Crystal record: Ti3NbC4 (P-43m)

Ti3NbC4 was built from SiC (F-43m) by replacing 75% of the Si by Ti in an ordered pattern, then replacing Si by Nb.

Quantum ESPRESSO relaxed the cell in LDA, with GBRV 1.5 ultrasoft LDA pseudopotentials, cutoffs of 60 Ry for the orbitals and 480 Ry for the density, and Gaussian smearing of 0.1 eV. A copy was also relaxed with r2SCAN+SOC (our DFT code) and the machine-learned potential PET-OMat-S.

Computing times, on virtual CPUs of a shared Intel Xeon (Granite Rapids) server
Method | k-points | One run
LDA (Quantum ESPRESSO) | 8×8×8 | 1.9 min on 4 CPUs
r2SCAN+SOC (our DFT code) | 8×8×8 | not given
PET-OMat-S | n/a | under 1 s on 1 CPU
One run is the wall time to compute the 8-atom cell from scratch, at fixed geometry with those k-points, plus any analysis of its bands, orbitals and charges, which differs between methods.

The density of states is a broadened average over interpolated bands, and can be 20% or more from the value at the Fermi level itself. The formation energy's elemental references include diamond-cubic C.

The crystal is cubic (P-43m). Its primitive cell in fractional coordinates:
a, b, c = 4.678, 4.678, 4.678 Å; α, β, γ = 90°, 90°, 90°
C 0.9985 0.0015 0.0015
C 0.9985 0.4985 0.4985
C 0.5015 0.0015 0.4985
C 0.5015 0.4985 0.0015
Ti 0.75 0.25 0.75
Ti 0.75 0.75 0.25
Ti 0.25 0.25 0.25
Nb 0.25 0.75 0.75

At 0 K, PET-OMat-S finds no imaginary vibration in a supercell of 64 atoms.

Formation energy (eV/atom): LDA gives −0.109, r2SCAN+SOC gives −0.342, PET-OMat-S gives −0.169
Volume per atom (Å³): LDA gives 12.80, r2SCAN+SOC gives 13.36, PET-OMat-S gives 13.56
Bulk modulus (GPa): PET-OMat-S gives 163
Density of states at E_F (states/eV per atom): LDA gives 0.41, r2SCAN+SOC gives 0.41

It has no band gap in LDA.